Orthorhombic MnPtNi2 from first principles

This crystal was modelled from FePtNi2 (Cmmm; itself made from NiFe by substitution) by replacing Fe by Mn.

We optimised the atoms and lattice with plane-wave PBEsol in VASP, keeping the symmetry. We then ran RPBE (our DFT code) on the result. For comparison we relaxed it with the machine-learned potential PET-OMat-S.

Computing times, on virtual CPUs of a shared Intel Xeon (Granite Rapids) server
Method | k-points | One run
PBEsol (VASP) | 8×8×13 | not given
RPBE (our DFT code) | 8×8×13 | 86 s on 1 CPU
PET-OMat-S | n/a | under 1 s on 1 CPU
One run is the wall time to compute the 4-atom cell from scratch, at fixed geometry with those k-points, plus any analysis of its bands, orbitals and charges, which differs between methods.

The density of states is a broadened average over interpolated bands, and can be 20% or more from the value at the Fermi level itself. The formation energy's elemental references include antiferromagnetic fcc Mn. The Fermi velocity is from interpolated bands, which at times puts it 10 to 20% too low. Bulk MnPtNi2 was computed with parallel spins. At its relaxed geometry under PBEsol, the lower of two antiparallel starts ends about 40 meV per magnetic atom lower, so the moment, gap and stability given are not the ground state's.

{"space_group": "Cmmm (No. 65)", "abc_angstrom": [5.179, 7.077, 2.683], "angles": [90, 90, 90], "sites": [["Mn", "2b", 0, 0.5, 0], ["Ni", "4f", 0.25, 0.25, 0.5], ["Pt", "2a", 0, 0, 0]]}

At 0 K, PET-OMat-S finds no imaginary vibration in a supercell of 64 atoms.

Property | PBEsol | PET-OMat-S | RPBE
Formation energy (eV/atom) | −0.102 | −0.163 | n/a
Spin moment per atom (μB) | 1.26 | n/a | 1.29
Volume per atom (Å³) | 12.29 | 12.76 | n/a
Bulk modulus (GPa) | n/a | 186 | n/a
Density of states at E_F (states/eV per atom) | 0.91 | n/a | 0.82
Mean Fermi velocity (10⁵ m/s) | 3.2 | n/a | 3.5

It has no band gap in PBEsol, and the states at the Fermi level are mainly Ni d and Pt d.